Computed properties of CaMg2S3 (C2/c)

This crystal was derived from CaMg2S3 (Immm) by rearranging the Mg and Ca atoms into a pattern of space group C2/c.

How was it computed?
We optimised the atoms and lattice with plane-wave HSE06 in our DFT code, keeping the symmetry. For comparison we relaxed it with r2SCAN (our DFT code) and the machine-learned potential PET-OMAD-S.

Computing times, on virtual CPUs of a shared AMD EPYC server
Method | k-points | One run
HSE06 (our DFT code) | 5×5×4 | 70 s on 4 CPUs
r2SCAN (our DFT code) | 5×5×4 | 74 s on 1 CPU
GLLB-SC (GPAW) | 5×5×4 | not given
TASK (VASP) | 5×5×4 | not given
DD-r2SCANH (our DFT code) | 3×3×2 | 74 s on 1 CPU
PET-OMAD-S | n/a | under 1 s on 1 CPU
One run is the wall time to compute the 12-atom cell from scratch, at fixed geometry with those k-points, plus any analysis of its bands, orbitals and charges, which differs between methods. One run of DD-r2SCANH (our DFT code) leaves out the run for its permittivity.

The formation energy's elemental references include the S8 molecule.

What does the calculation predict?
Property | HSE06 | r2SCAN | PET-OMAD-S
Band gap (eV) | 4.17 | 3.60 | n/a
Formation energy (eV/atom) | −1.801 | −1.919 | −1.711
Volume per atom (Å³) | 19.42 | 19.48 | 19.05
Bulk modulus (GPa) | n/a | n/a | 68
Harmonic-mean hole mass (m_e) | n/a | 0.56 | n/a

In HSE06 the gap is indirect. GLLB-SC in the program GPAW disagrees on the band gap, giving 5.50 eV.

What is known of its stability?
At 0 K, PBEsol in our DFT code finds no imaginary vibration at the zone centre. In HSE06 another ordering, of space group C2/m, lies 8 meV/atom lower.

Where are the atoms?
The crystal is monoclinic (C2/c). Its primitive cell in POSCAR format:
CaMg2S3
1.0
-1.9125 -2.6715 -5.7231
1.9034 2.6715 -5.7261
3.8068 -5.3366 -0.003
Mg Ca S
4 2 6
Direct
0.1677 0.1677 0.5
0.6659 0.6659 0
0.3305 0.3305 0
0.5031 0.5031 0.5
0.8359 0.8359 0.5
0.9977 0.9977 0
0.7387 0.2756 0.7463
0.2756 0.7387 0.2537
0.0949 0.558 0.7537
0.558 0.0949 0.2463
0.4168 0.9168 0.75
0.9168 0.4168 0.25